Relaxed structures: Al4N2AsSb

In Al4N2AsSb at 10 GPa, every Sb atom was replaced by P or Bi. Each began in the structure of Al4N2AsSb, and the atoms and the lattice relaxed at 10 GPa within its symmetry.

Al4N2AsSb (P3m1), at 10 GPa, relaxed in r2SCAN (VASP):
{"group": "P3m1", "cell": {"a": 3.081, "c": 14.131}, "sites": [["Al", "1a", 0, 0, 0.351], ["Al", "1a", 0, 0, 0.6951], ["Al", "1c", "2/3", "1/3", 0.5234], ["Al", "1c", "2/3", "1/3", 0.9906], ["As", "1a", 0, 0, 0.8674], ["N", "1a", 0, 0, 0.4868], ["N", "1c", "2/3", "1/3", 0.6576], ["Sb", "1c", "2/3", "1/3", 0.1791]]}

Al4N2AsP (P3m1), at 10 GPa, relaxed in r2SCAN (VASP):
{"group": "P3m1", "cell": {"a": 3.063, "c": 13.373}, "sites": [["Al", "1a", 0, 0, 0.3227], ["Al", "1a", 0, 0, 0.6914], ["Al", "1c", "2/3", "1/3", 0.032], ["Al", "1c", "2/3", "1/3", 0.5064], ["As", "1a", 0, 0, 0.8731], ["N", "1a", 0, 0, 0.4614], ["N", "1c", "2/3", "1/3", 0.6449], ["P", "1c", "2/3", "1/3", 0.2191]]}

Al4N2AsP (P3m1), at 10 GPa, relaxed in PBEsol (VASP):
{"group": "P3m1", "cell": {"a": 3.022, "c": 13.597}, "sites": [["Al", "1a", 0, 0, 0.3252], ["Al", "1a", 0, 0, 0.692], ["Al", "1c", "2/3", "1/3", 0.0329], ["Al", "1c", "2/3", "1/3", 0.508], ["As", "1a", 0, 0, 0.8712], ["N", "1a", 0, 0, 0.4618], ["N", "1c", "2/3", "1/3", 0.6442], ["P", "1c", "2/3", "1/3", 0.2155]]}

Al4N2AsBi (P3m1), at 10 GPa, relaxed in r2SCAN (VASP):
{"group": "P3m1", "cell": {"a": 3.151, "c": 14.182}, "sites": [["Al", "1a", 0, 0, 0.3599], ["Al", "1a", 0, 0, 0.6952], ["Al", "1c", "2/3", "1/3", 0.5283], ["Al", "1c", "2/3", "1/3", 0.976], ["As", "1a", 0, 0, 0.8669], ["Bi", "1c", "2/3", "1/3", 0.1663], ["N", "1a", 0, 0, 0.4959], ["N", "1c", "2/3", "1/3", 0.6623]]}

Al4N2AsBi (P3m1), at 10 GPa, relaxed in PBEsol (VASP):
{"group": "P3m1", "cell": {"a": 3.103, "c": 14.365}, "sites": [["Al", "1a", 0, 0, 0.357], ["Al", "1a", 0, 0, 0.6943], ["Al", "1c", "2/3", "1/3", 0.5262], ["Al", "1c", "2/3", "1/3", 0.9844], ["As", "1a", 0, 0, 0.8644], ["Bi", "1c", "2/3", "1/3", 0.1754], ["N", "1a", 0, 0, 0.4909], ["N", "1c", "2/3", "1/3", 0.6584]]}
